Relaxed structures: Ta2NbMoSe8

One point defect at a time was put into Ta2NbMoSe8: Se vacancy (site 1 of 4); Se vacancy (site 2 of 4); Mo-on-Ta antisite. The perfect cell has 36 atoms. Its lattice was held, and the atoms relaxed.

A neutral Se vacancy (site 1 of 4) in Ta2NbMoSe8 (P-6m2), 36-atom cell, relaxed in r2SCAN+rVV10:
{"group": "P31m", "cell": {"a": 5.919, "c": 26.032}, "sites": [["Mo", "3c", 0, 0.3536, 0], ["Nb", "3c", 0, "1/3", 0.4998], ["Se", "1a", 0, 0, 0.4352], ["Se", "1a", 0, 0, 0.5643], ["Se", "1a", 0, 0, 0.9454], ["Se", "2b", "1/3", "2/3", 0.0633], ["Se", "2b", "1/3", "2/3", 0.4352], ["Se", "2b", "1/3", "2/3", 0.5643], ["Se", "2b", "1/3", "2/3", 0.9357], ["Se", "3c", 0, 0.3327, 0.8152], ["Se", "3c", 0, 0.3333, 0.3128], ["Se", "3c", 0, 0.3333, 0.1843], ["Se", "3c", 0, 0.3337, 0.6866], ["Ta", "1a", 0, 0, 0.2486], ["Ta", "1a", 0, 0, 0.7506], ["Ta", "2b", "1/3", "2/3", 0.2487], ["Ta", "2b", "1/3", "2/3", 0.751]]}

A neutral Se vacancy (site 1 of 4) in Ta2NbMoSe8 (P-6m2), 36-atom cell, relaxed in rVV10:
{"group": "P31m", "cell": {"a": 5.998, "c": 26.047}, "sites": [["Mo", "3c", 0, 0.3564, 0.0003], ["Nb", "3c", 0, "1/3", 0.4999], ["Se", "1a", 0, 0, 0.4342], ["Se", "1a", 0, 0, 0.5654], ["Se", "1a", 0, 0, 0.9455], ["Se", "2b", "1/3", "2/3", 0.065], ["Se", "2b", "1/3", "2/3", 0.4342], ["Se", "2b", "1/3", "2/3", 0.5654], ["Se", "2b", "1/3", "2/3", 0.9346], ["Se", "3c", 0, 0.3325, 0.8166], ["Se", "3c", 0, 0.3332, 0.3135], ["Se", "3c", 0, 0.3333, 0.1826], ["Se", "3c", 0, 0.3338, 0.6856], ["Ta", "1a", 0, 0, 0.248], ["Ta", "1a", 0, 0, 0.7507], ["Ta", "2b", "1/3", "2/3", 0.2483], ["Ta", "2b", "1/3", "2/3", 0.7512]]}

A neutral Se vacancy (site 2 of 4) in Ta2NbMoSe8 (P-6m2), 36-atom cell, relaxed in r2SCAN+rVV10:
{"group": "P31m", "cell": {"a": 5.919, "c": 26.032}, "sites": [["Mo", "1a", 0, 0, 0.0012], ["Mo", "2b", "1/3", "2/3", 0.0008], ["Nb", "1a", 0, 0, 0.4955], ["Nb", "2b", "1/3", "2/3", 0.4956], ["Se", "1a", 0, 0, 0.1832], ["Se", "1a", 0, 0, 0.3116], ["Se", "1a", 0, 0, 0.7485], ["Se", "2b", "1/3", "2/3", 0.1832], ["Se", "2b", "1/3", "2/3", 0.3116], ["Se", "2b", "1/3", "2/3", 0.6765], ["Se", "2b", "1/3", "2/3", 0.8206], ["Se", "3c", 0, 0.6662, 0.0632], ["Se", "3c", 0, 0.6665, 0.4311], ["Se", "3c", 0, 0.6671, 0.56], ["Se", "3c", 0, 0.6679, 0.9388], ["Ta", "3c", 0, 0.5701, 0.7485], ["Ta", "3c", 0, 0.6667, 0.2475]]}

A neutral Se vacancy (site 2 of 4) in Ta2NbMoSe8 (P-6m2), 36-atom cell, relaxed in rVV10:
{"group": "P31m", "cell": {"a": 5.998, "c": 26.047}, "sites": [["Mo", "1a", 0, 0, 0.0007], ["Mo", "2b", "1/3", "2/3", 0.0003], ["Nb", "1a", 0, 0, 0.496], ["Nb", "2b", "1/3", "2/3", 0.4961], ["Se", "1a", 0, 0, 0.1819], ["Se", "1a", 0, 0, 0.3126], ["Se", "1a", 0, 0, 0.7486], ["Se", "2b", "1/3", "2/3", 0.1819], ["Se", "2b", "1/3", "2/3", 0.3126], ["Se", "2b", "1/3", "2/3", 0.6754], ["Se", "2b", "1/3", "2/3", 0.8221], ["Se", "3c", 0, 0.6661, 0.0638], ["Se", "3c", 0, 0.6665, 0.4306], ["Se", "3c", 0, 0.6673, 0.5616], ["Se", "3c", 0, 0.6682, 0.9371], ["Ta", "3c", 0, 0.57, 0.7487], ["Ta", "3c", 0, 0.6666, 0.2473]]}

A neutral Mo-on-Ta antisite in Ta2NbMoSe8 (P-6m2), 36-atom cell, relaxed in r2SCAN+rVV10:
{"group": "P31m", "cell": {"a": 5.919, "c": 26.032}, "sites": [["Mo", "1a", 0, 0, 0.7512], ["Mo", "3c", 0, 0.3334, 0.9993], ["Nb", "3c", 0, 0.3334, 0.5005], ["Se", "1a", 0, 0, 0.0616], ["Se", "1a", 0, 0, 0.4359], ["Se", "1a", 0, 0, 0.565], ["Se", "1a", 0, 0, 0.9371], ["Se", "2b", "1/3", "2/3", 0.0616], ["Se", "2b", "1/3", "2/3", 0.4359], ["Se", "2b", "1/3", "2/3", 0.5651], ["Se", "2b", "1/3", "2/3", 0.9371], ["Se", "3c", 0, 0.3287, 0.6876], ["Se", "3c", 0, 0.3291, 0.8146], ["Se", "3c", 0, 0.3333, 0.3134], ["Se", "3c", 0, 0.3333, 0.1848], ["Ta", "1a", 0, 0, 0.2491], ["Ta", "2b", "1/3", "2/3", 0.2491], ["Ta", "2b", "1/3", "2/3", 0.751]]}

A neutral Mo-on-Ta antisite in Ta2NbMoSe8 (P-6m2), 36-atom cell, relaxed in rVV10:
{"group": "P31m", "cell": {"a": 5.998, "c": 26.047}, "sites": [["Mo", "1a", 0, 0, 0.7513], ["Mo", "3c", 0, 0.3334, 0.9993], ["Nb", "3c", 0, 0.3334, 0.5004], ["Se", "1a", 0, 0, 0.0627], ["Se", "1a", 0, 0, 0.4348], ["Se", "1a", 0, 0, 0.566], ["Se", "1a", 0, 0, 0.936], ["Se", "2b", "1/3", "2/3", 0.0627], ["Se", "2b", "1/3", "2/3", 0.4347], ["Se", "2b", "1/3", "2/3", 0.566], ["Se", "2b", "1/3", "2/3", 0.936], ["Se", "3c", 0, 0.3288, 0.6865], ["Se", "3c", 0, 0.3292, 0.8159], ["Se", "3c", 0, 0.3333, 0.3145], ["Se", "3c", 0, 0.3333, 0.1836], ["Ta", "1a", 0, 0, 0.2491], ["Ta", "2b", "1/3", "2/3", 0.2491], ["Ta", "2b", "1/3", "2/3", 0.7512]]}
